Crystal record: MoPt2Se6 (P-3m1)

MoPt2Se6 was built from TaPt2Se6 (P-3m1; itself made from PtSe2 by substitution) by replacing Ta by Mo.

rev-vdW-DF2: plane-wave DFT (VASP), gave the structure

Computing times, on virtual CPUs of a shared server
Method | k-points | One run
rev-vdW-DF2 (VASP) | 11×11×2 | 2.5 min on 4 CPUs
One run is the wall time to compute the 9-atom cell from scratch, at fixed geometry with those k-points, plus any analysis of its bands, orbitals and charges, which differs between methods.

A machine-learned potential finds that this structure, once disturbed, distorts and gains at least 58 meV per atom. The density of states is a broadened average over interpolated bands, and can be 20% or more from the value at the Fermi level itself. The orbitals' densities at the program's own Fermi level add up to more than the rev-vdW-DF2 density of states. Two such values in three are over 10% too low, and some by half.

data_MoPt2Se6
_symmetry_space_group_name_H-M 'P-3m1'
_symmetry_Int_Tables_number 164
_cell_length_a 3.656
_cell_length_b 3.656
_cell_length_c 16.362
_cell_angle_alpha 90
_cell_angle_beta 90
_cell_angle_gamma 120
loop_
_atom_site_label
_atom_site_fract_x
_atom_site_fract_y
_atom_site_fract_z
Se1 0.6667 0.3333 0.2539
Se2 0.3333 0.6667 0.0932
Se3 0.3333 0.6667 0.4205
Mo1 0 0 0
Pt1 0 0 0.3374

Property | rev-vdW-DF2
Formation energy (eV/atom) | −0.338
Volume per atom (Å³) | 21.04
Density of states at E_F (states/eV per atom) | 0.26

It has no band gap in rev-vdW-DF2, and the states at the Fermi level are mainly Mo d and Se p.